Relaxed structures: BaSrTi2O6

A uniaxial stress strained BaSrTi2O6 along [100]. Positive strain is tensile. Indices refer to the conventional cell of the ordered crystal (P4/mmm). On the cubic axes of the simpler crystal in which Sr and Ba aren't told apart, [100] is of the type <110>. The atoms and the rest of the lattice relaxed, so that the only stress is the imposed one.

BaSrTi2O6 (P4/mmm), unstable to distortion according to a learned potential, relaxed in RPBE (SIESTA):
{"group": "P4/mmm", "cell": {"a": 5.675, "c": 4.007}, "sites": [["Ba", "1b", 0, 0, 0.5], ["O", "2e", 0, 0.5, 0.5], ["O", "4j", 0.2537, 0.2537, 0], ["Sr", "1d", 0.5, 0.5, 0.5], ["Ti", "2f", 0, 0.5, 0]]}

BaSrTi2O6 (P4/mmm), -2.4% uniaxial strain along [100], relaxed in r2SCAN (our DFT code):
{"group": "Pmmm", "cell": {"a": 3.974, "b": 5.456, "c": 5.617}, "sites": [["Ba", "1d", 0.5, 0, 0.5], ["O", "1b", 0.5, 0, 0], ["O", "1h", 0.5, 0.5, 0.5], ["O", "4u", 0, 0.2538, 0.2462], ["Sr", "1f", 0.5, 0.5, 0], ["Ti", "1a", 0, 0, 0], ["Ti", "1g", 0, 0.5, 0.5]]}

BaSrTi2O6 (P4/mmm), -2.4% uniaxial strain along [100], relaxed in PBEsol (our DFT code):
{"group": "Pmmm", "cell": {"a": 3.953, "b": 5.428, "c": 5.592}, "sites": [["Ba", "1d", 0.5, 0, 0.5], ["O", "1b", 0.5, 0, 0], ["O", "1h", 0.5, 0.5, 0.5], ["O", "4u", 0, 0.2536, 0.2465], ["Sr", "1f", 0.5, 0.5, 0], ["Ti", "1a", 0, 0, 0], ["Ti", "1g", 0, 0.5, 0.5]]}

BaSrTi2O6 (P4/mmm), -2.4% uniaxial strain along [100], relaxed in RPBE (SIESTA):
{"group": "Pmmm", "cell": {"a": 4.036, "b": 5.539, "c": 5.696}, "sites": [["Ba", "1d", 0.5, 0, 0.5], ["O", "1b", 0.5, 0, 0], ["O", "1h", 0.5, 0.5, 0.5], ["O", "4u", 0, 0.2536, 0.2464], ["Sr", "1f", 0.5, 0.5, 0], ["Ti", "1a", 0, 0, 0], ["Ti", "1g", 0, 0.5, 0.5]]}

BaSrTi2O6 (P4/mmm), -1.2% uniaxial strain along [100], relaxed in r2SCAN (our DFT code):
{"group": "Pmmm", "cell": {"a": 3.96, "b": 5.523, "c": 5.603}, "sites": [["Ba", "1d", 0.5, 0, 0.5], ["O", "1b", 0.5, 0, 0], ["O", "1h", 0.5, 0.5, 0.5], ["O", "4u", 0, 0.2538, 0.2462], ["Sr", "1f", 0.5, 0.5, 0], ["Ti", "1a", 0, 0, 0], ["Ti", "1g", 0, 0.5, 0.5]]}

BaSrTi2O6 (P4/mmm), -1.2% uniaxial strain along [100], relaxed in PBEsol (our DFT code):
{"group": "Pmmm", "cell": {"a": 3.94, "b": 5.495, "c": 5.576}, "sites": [["Ba", "1d", 0.5, 0, 0.5], ["O", "1b", 0.5, 0, 0], ["O", "1h", 0.5, 0.5, 0.5], ["O", "4u", 0, 0.2536, 0.2464], ["Sr", "1f", 0.5, 0.5, 0], ["Ti", "1a", 0, 0, 0], ["Ti", "1g", 0, 0.5, 0.5]]}

BaSrTi2O6 (P4/mmm), -1.2% uniaxial strain along [100], relaxed in RPBE (SIESTA):
{"group": "Pmmm", "cell": {"a": 4.021, "b": 5.607, "c": 5.686}, "sites": [["Ba", "1d", 0.5, 0, 0.5], ["O", "1b", 0.5, 0, 0], ["O", "1h", 0.5, 0.5, 0.5], ["O", "4u", 0, 0.2537, 0.2463], ["Sr", "1f", 0.5, 0.5, 0], ["Ti", "1a", 0, 0, 0], ["Ti", "1g", 0, 0.5, 0.5]]}

BaSrTi2O6 (P4/mmm), +1.2% uniaxial strain along [100], relaxed in r2SCAN (our DFT code):
{"group": "Pmmm", "cell": {"a": 3.934, "b": 5.579, "c": 5.658}, "sites": [["Ba", "1f", 0.5, 0.5, 0], ["O", "1b", 0.5, 0, 0], ["O", "1h", 0.5, 0.5, 0.5], ["O", "4u", 0, 0.2461, 0.2539], ["Sr", "1d", 0.5, 0, 0.5], ["Ti", "1a", 0, 0, 0], ["Ti", "1g", 0, 0.5, 0.5]]}

BaSrTi2O6 (P4/mmm), +1.2% uniaxial strain along [100], relaxed in PBEsol (our DFT code):
{"group": "Pmmm", "cell": {"a": 3.916, "b": 5.548, "c": 5.628}, "sites": [["Ba", "1f", 0.5, 0.5, 0], ["O", "1b", 0.5, 0, 0], ["O", "1h", 0.5, 0.5, 0.5], ["O", "4u", 0, 0.2464, 0.2536], ["Sr", "1d", 0.5, 0, 0.5], ["Ti", "1a", 0, 0, 0], ["Ti", "1g", 0, 0.5, 0.5]]}

BaSrTi2O6 (P4/mmm), +1.2% uniaxial strain along [100], relaxed in RPBE (SIESTA):
{"group": "Pmmm", "cell": {"a": 3.994, "b": 5.664, "c": 5.743}, "sites": [["Ba", "1f", 0.5, 0.5, 0], ["O", "1b", 0.5, 0, 0], ["O", "1h", 0.5, 0.5, 0.5], ["O", "4u", 0, 0.2463, 0.2537], ["Sr", "1d", 0.5, 0, 0.5], ["Ti", "1a", 0, 0, 0], ["Ti", "1g", 0, 0.5, 0.5]]}

BaSrTi2O6 (P4/mmm), +2.4% uniaxial strain along [100], relaxed in r2SCAN (our DFT code):
{"group": "Pmmm", "cell": {"a": 3.922, "b": 5.569, "c": 5.725}, "sites": [["Ba", "1f", 0.5, 0.5, 0], ["O", "1b", 0.5, 0, 0], ["O", "1h", 0.5, 0.5, 0.5], ["O", "4u", 0, 0.2461, 0.2539], ["Sr", "1d", 0.5, 0, 0.5], ["Ti", "1a", 0, 0, 0], ["Ti", "1g", 0, 0.5, 0.5]]}

BaSrTi2O6 (P4/mmm), +2.4% uniaxial strain along [100], relaxed in PBEsol (our DFT code):
{"group": "Pmmm", "cell": {"a": 3.904, "b": 5.536, "c": 5.695}, "sites": [["Ba", "1f", 0.5, 0.5, 0], ["O", "1b", 0.5, 0, 0], ["O", "1h", 0.5, 0.5, 0.5], ["O", "4u", 0, 0.2463, 0.2537], ["Sr", "1d", 0.5, 0, 0.5], ["Ti", "1a", 0, 0, 0], ["Ti", "1g", 0, 0.5, 0.5]]}

BaSrTi2O6 (P4/mmm), +2.4% uniaxial strain along [100], relaxed in RPBE (SIESTA):
{"group": "Pmmm", "cell": {"a": 3.981, "b": 5.656, "c": 5.811}, "sites": [["Ba", "1f", 0.5, 0.5, 0], ["O", "1b", 0.5, 0, 0], ["O", "1h", 0.5, 0.5, 0.5], ["O", "4u", 0, 0.2463, 0.2538], ["Sr", "1d", 0.5, 0, 0.5], ["Ti", "1a", 0, 0, 0], ["Ti", "1g", 0, 0.5, 0.5]]}

BaSrTi2O6 (P4/mmm), +2.4% uniaxial strain along [100], other dimensions held, relaxed in r2SCAN (our DFT code):
{"group": "Pmmm", "cell": {"a": 3.947, "b": 5.591, "c": 5.725}, "sites": [["Ba", "1f", 0.5, 0.5, 0], ["O", "1b", 0.5, 0, 0], ["O", "1h", 0.5, 0.5, 0.5], ["O", "4u", 0, 0.2462, 0.2538], ["Sr", "1d", 0.5, 0, 0.5], ["Ti", "1a", 0, 0, 0], ["Ti", "1g", 0, 0.5, 0.5]]}

BaSrTi2O6 (P4/mmm), +2.4% uniaxial strain along [100], other dimensions held, relaxed in PBEsol (our DFT code):
{"group": "Pmmm", "cell": {"a": 3.928, "b": 5.562, "c": 5.695}, "sites": [["Ba", "1f", 0.5, 0.5, 0], ["O", "1b", 0.5, 0, 0], ["O", "1h", 0.5, 0.5, 0.5], ["O", "4u", 0, 0.2465, 0.2535], ["Sr", "1d", 0.5, 0, 0.5], ["Ti", "1a", 0, 0, 0], ["Ti", "1g", 0, 0.5, 0.5]]}

BaSrTi2O6 (P4/mmm), +2.4% uniaxial strain along [100], other dimensions held, relaxed in RPBE (SIESTA):
{"group": "Pmmm", "cell": {"a": 4.007, "b": 5.675, "c": 5.811}, "sites": [["Ba", "1f", 0.5, 0.5, 0], ["O", "1b", 0.5, 0, 0], ["O", "1h", 0.5, 0.5, 0.5], ["O", "4u", 0, 0.2464, 0.2537], ["Sr", "1d", 0.5, 0, 0.5], ["Ti", "1a", 0, 0, 0], ["Ti", "1g", 0, 0.5, 0.5]]}
